Computed properties of Co9Ag2Cu (Pm)

The starting structure is that of Co (P6_3/mmc), with 1/12 of the Co replaced by Cu and 1/6 of the Co replaced by Ag in one ordered arrangement.

Method
The DFT code relaxed the cell in PBEsol, with the DFT code's soft PAW datasets, plane waves to 420 eV, Gaussian smearing of 0.1 eV. A copy was also relaxed with the machine-learned potential PET-OMat-S.

Computing times, on virtual CPUs of a shared Intel Xeon (Granite Rapids) server
Method | k-points | One run
PBEsol | 6×13×4 | 2.5 min on 16 CPUs
PET-OMat-S | n/a | under 1 s on 1 CPU
One run is the wall time to compute the 12-atom cell from scratch, at fixed geometry with those k-points, plus any analysis of its bands, orbitals and charges, which differs between methods.

Bulk Co9Ag2Cu was computed with parallel spins. At its relaxed geometry under PBEsol, one antiparallel start ends about 20 meV per magnetic atom higher, and no other order was tried. The k-mesh alone can make changes of about 3% in the density of states, so its trend here is hardly resolved.

Structure
The crystal is monoclinic (Pm). Its primitive cell in POSCAR format:
Co9Ag2Cu
1.0
6.0077 0 0.0001
0 2.5458 0
-2.56 0 9.0735
Co Cu Ag
9 1 2
Direct
0.8662 0.5 0.7997
0.1294 0 0.6916
0.5322 0 0.6467
0.7867 0.5 0.5401
0.2219 0.5 0.4956
0.4512 0 0.3745
0.1475 0.5 0.1856
0.1822 0 0.9548
0.4565 0.5 0.8462
0.8124 0 0.0122
0.8838 0 0.321
0.5298 0.5 0.1321

Stability
At 0 K, PET-OMat-S finds no imaginary vibration in a supercell of 48 atoms. In PBEsol it is unstable against its elements.

Properties
Property | Method and value
Formation energy (eV/atom) | PBEsol gives 0.207, PET-OMat-S gives 0.198
Spin moment per atom (μB) | PBEsol gives 1.20
Volume per atom (Å³) | PBEsol gives 11.56, PET-OMat-S gives 12.12
Bulk modulus (GPa) | PET-OMat-S gives 159

It has no band gap in PBEsol, and the states at the Fermi level are mainly Co d.